Orthorhombic WRu2Ag from first principles

WRu2Ag was derived from WRu2Ir (Ama2) by replacing Ir by Ag.

How was it computed?
Structure relaxed by r2SCAN in our DFT code. Relaxed separately: the hybrid HSE06 (our DFT code) and PBEsol (our DFT code).

Computing times, on virtual CPUs of a shared AMD EPYC server
Method | k-points | One run
r2SCAN (our DFT code) | 9×9×9 | 2.8 min on 1 CPU
PBEsol (our DFT code) | 9×9×9 | 97 s on 1 CPU
OFR2 (VASP) | 9×9×9 | not given
r2SCAN+SOC (our DFT code) | 9×9×9 | 2 min on 4 CPUs
HSE06 (our DFT code) | 7×7×7 | 67 s on 8 CPUs
One run is the wall time to compute the 8-atom cell from scratch, at fixed geometry with those k-points, plus any analysis of its bands, orbitals and charges, which differs between methods.

The resistivity is only the part that phonons cause in a perfect, ordered crystal, by the Boltzmann equation with harmonic phonons and no thermal expansion. In tests, half of 74 compounds measured 1.1 to 2 times r2SCAN's value, or 1.2 to 2.1 times PBEsol's, in part from their defects. A quarter measured more, carbides often several times as much, and a few about a third less than was computed. Spin-orbit coupling is left out, and can matter with W: in tests with Ta, W, Re, Ir and Pt, leaving it out put the resistivity 4 to 36% low. The mean over directions is the inverse of the mean conductivity, and is near a polycrystal's value. HSE06 tends to make a metal's bands too wide and its moments too large, so a GGA is often nearer to measurement.

Where are the atoms?
The crystal is orthorhombic, Ama2 (No. 40), with a = 4.443 Å, b = 9.687 Å, c = 5.468 Å. Its sites are Ru 4b (1/4, 0.174, 0.493), 4b (3/4, 0.080, 0.245); W 4b (1/4, 0.171, 0.010); Ag 4b (1/4, 0.421, 0.245).

What is known of its stability?
At 0 K, r2SCAN finds no imaginary vibration in a supercell of 96 atoms. In r2SCAN it is unstable against its elements.

What does the calculation predict?
Formation energy (eV/atom): r2SCAN gives 0.354, HSE06 gives 0.381, PBEsol gives 0.303
Volume per atom (Å³): r2SCAN gives 14.71, HSE06 gives 14.54, PBEsol gives 14.47
Resistivity from phonons at 300 K (mean over directions), in μΩ cm: r2SCAN gives 46.5, PBEsol gives 39.2
Bulk modulus (GPa): PBEsol gives 277

It has no band gap in r2SCAN, and the states at the Fermi level are mainly Ru d. It has none in HSE06 either.